Monoclinic Zr2SnSSe5 from first principles

Zr2SnSSe5 was modelled from Hf2SnSSe5 (Cm; itself made from HfSe2 by substitution) by replacing Hf by Zr.

Method
We optimised the atoms and lattice with plane-wave r2SCAN+D3(BJ) in VASP, keeping the symmetry. We then ran the hybrid HSE06+D3(BJ) (VASP) and the hybrid M06-HF (VASP) on the result. For comparison we relaxed it with rev-vdW-DF2 (VASP).

Computing times, on virtual CPUs of a shared Intel Xeon server
Method | k-points | One run
r2SCAN+D3(BJ) (VASP) | 6×6×6 | not given
r2SCAN+D3(BJ) (GPAW) | 6×6×6 | 7.4 min on 8 CPUs
rev-vdW-DF2 (VASP) | 6×6×6 | not given
r2SCAN+rVV10 (VASP) | 6×6×6 | not given
SCAN+rVV10 (VASP) | 6×6×6 | not given
M06-HF (VASP) | 4×4×3 | not given
HSE06+D3(BJ) (VASP) | 4×4×3 | not given
One run is the wall time to compute the 9-atom cell from scratch, at fixed geometry with those k-points, plus any analysis of its bands, orbitals and charges, which differs between methods.

The M06-HF k-mesh misses a band edge, which was reached by a step of 0.30 eV along the r2SCAN+D3(BJ) bands. The formation energy's elemental references include the S8 molecule. M06-HF is a global hybrid meta-GGA of the Minnesota family, with many parameters that were fitted to molecules. M06-HF typically makes a semiconductor's gap 4.5 eV too wide.

Properties
Property | r2SCAN+D3(BJ) | HSE06+D3(BJ) | rev-vdW-DF2 | M06-HF
Band gap (eV) | 0.23 | 0.59 | 0.00 | 4.98
Formation energy (eV/atom) | −1.179 | n/a | −1.013 | n/a
Volume per atom (Å³) | 25.69 | n/a | 25.40 | n/a

Structure
{"space_group": "Cm (No. 8)", "abc_angstrom": [6.578, 11.333, 6.204], "angles": [90, 90.52, 90], "sites": [["S", "2a", 0.9989, 0, 0.769], ["Se", "4b", 0.0009, 0.3353, 0.7429], ["Se", "4b", 0.338, 0.3294, 0.2521], ["Se", "2a", 0.3286, 0, 0.2534], ["Sn", "2a", 0.6673, 0, 0.0121], ["Zr", "4b", 0.1637, 0.1637, 0.9877]]}

Zr has 1 S at 2.54 and 5 Se at 2.69 to 2.74 Å; Sn has 1 S at 2.66 and 5 Se at 2.68 to 2.73 Å.